Relaxed structures: Ba3ZrHf2O9

In Ba3ZrHf2O9, every Ba atom was replaced by Mg, Ca, Sr or Pb. Each began in the structure of Ba3ZrHf2O9, and the atoms and the lattice relaxed within its symmetry.

Sr3ZrHf2O9 (P4/mmm), unstable to distortion according to a learned potential, relaxed in PBEsol:
{"group": "P4/mmm", "cell": {"a": 4.114, "c": 12.343}, "sites": [["Hf", "2g", 0, 0, 0.3338], ["O", "1b", 0, 0, 0.5], ["O", "2f", 0, 0.5, 0], ["O", "2g", 0, 0, 0.1676], ["O", "4i", 0, 0.5, 0.3337], ["Sr", "1d", 0.5, 0.5, 0.5], ["Sr", "2h", 0.5, 0.5, 0.1675], ["Zr", "1a", 0, 0, 0]]}

Pb3ZrHf2O9 (P4/mmm), held on the lattice of Ba3ZrHf2O9, relaxed in PBEsol:
{"group": "P4/mmm", "cell": {"a": 4.165, "c": 12.497}, "sites": [["Hf", "2g", 0, 0, 0.3338], ["O", "1b", 0, 0, 0.5], ["O", "2f", 0, 0.5, 0], ["O", "2g", 0, 0, 0.1677], ["O", "4i", 0, 0.5, 0.3337], ["Pb", "1d", 0.5, 0.5, 0.5], ["Pb", "2h", 0.5, 0.5, 0.1675], ["Zr", "1a", 0, 0, 0]]}
